Relaxed structures: Ta2C

Hydrostatic pressure was applied to Ta2C. The atoms and the lattice relaxed at each pressure.

Ta2C (P-3m1), at 3 GPa, relaxed in PBEsol (VASP):
{"group": "P-3m1", "cell": {"a": 3.086, "c": 4.905}, "sites": [["C", "1a", 0, 0, 0], ["Ta", "2d", "1/3", "2/3", 0.2537]]}

Ta2C (P-3m1), at 3 GPa, relaxed in LDA (ABINIT):
{"group": "P-3m1", "cell": {"a": 3.061, "c": 4.866}, "sites": [["C", "1a", 0, 0, 0], ["Ta", "2d", "1/3", "2/3", 0.2536]]}

Ta2C (P-3m1), at 3 GPa, relaxed in rev-vdW-DF2 (CP2K):
{"group": "P-3m1", "cell": {"a": 3.093, "c": 4.922}, "sites": [["C", "1a", 0, 0, 0], ["Ta", "2d", "1/3", "2/3", 0.2535]]}

Ta2C (P-3m1), at 6 GPa, relaxed in PBEsol (VASP):
{"group": "P-3m1", "cell": {"a": 3.075, "c": 4.889}, "sites": [["C", "1a", 0, 0, 0], ["Ta", "2d", "1/3", "2/3", 0.2542]]}

Ta2C (P-3m1), at 6 GPa, relaxed in LDA (ABINIT):
{"group": "P-3m1", "cell": {"a": 3.05, "c": 4.851}, "sites": [["C", "1a", 0, 0, 0], ["Ta", "2d", "1/3", "2/3", 0.2541]]}

Ta2C (P-3m1), at 6 GPa, relaxed in rev-vdW-DF2 (CP2K):
{"group": "P-3m1", "cell": {"a": 3.082, "c": 4.905}, "sites": [["C", "1a", 0, 0, 0], ["Ta", "2d", "1/3", "2/3", 0.2541]]}

Ta2C (P-3m1), at 9 GPa, relaxed in PBEsol (VASP):
{"group": "P-3m1", "cell": {"a": 3.065, "c": 4.874}, "sites": [["C", "1a", 0, 0, 0], ["Ta", "2d", "1/3", "2/3", 0.2547]]}

Ta2C (P-3m1), at 9 GPa, relaxed in LDA (ABINIT):
{"group": "P-3m1", "cell": {"a": 3.041, "c": 4.836}, "sites": [["C", "1a", 0, 0, 0], ["Ta", "2d", "1/3", "2/3", 0.2546]]}

Ta2C (P-3m1), at 9 GPa, relaxed in rev-vdW-DF2 (CP2K):
{"group": "P-3m1", "cell": {"a": 3.071, "c": 4.889}, "sites": [["C", "1a", 0, 0, 0], ["Ta", "2d", "1/3", "2/3", 0.2545]]}
